Monoclinic NbPtSe4 from first principles

This crystal was derived from VPtSe4 (P2/m; itself made from PtS2 by substitution) by replacing V by Nb.

The geometry is from PBE+D3(BJ) (our DFT code, 420 eV cutoff) under symmetry constraints.

Computing times, on virtual CPUs of a shared Intel Xeon (Granite Rapids) server
Method | k-points | One run
PBE+D3(BJ) (our DFT code) | 8×11×7 | 3.4 min on 1 CPU
revTPSS (VASP) | 8×11×7 | not given
One run is the wall time to compute the 6-atom cell from scratch, at fixed geometry with those k-points, plus any analysis of its bands, orbitals and charges, which differs between methods.

A machine-learned potential finds that this structure, once disturbed, distorts and gains at least 79 meV per atom. The density of states is a broadened average over interpolated bands, and can be 20% or more from the value at the Fermi level itself.

data_NbPtSe4
_symmetry_space_group_name_H-M 'P2/m'
_symmetry_Int_Tables_number 10
_cell_length_a 5.662
_cell_length_b 3.628
_cell_length_c 6.247
_cell_angle_alpha 90
_cell_angle_beta 90.78
_cell_angle_gamma 90
loop_
_atom_site_label
_atom_site_fract_x
_atom_site_fract_y
_atom_site_fract_z
Nb1 0 0 0.5
Se1 0.2735 0.5 0.6749
Se2 0.2577 0 0.1644
Pt1 0 0.5 0

Formation energy (eV/atom): PBE+D3(BJ) gives −0.444
Volume per atom (Å³): PBE+D3(BJ) gives 21.38
Density of states at E_F (states/eV per atom): PBE+D3(BJ) gives 0.61

It has no band gap in PBE+D3(BJ), and the states at the Fermi level are mainly Nb d and Se p.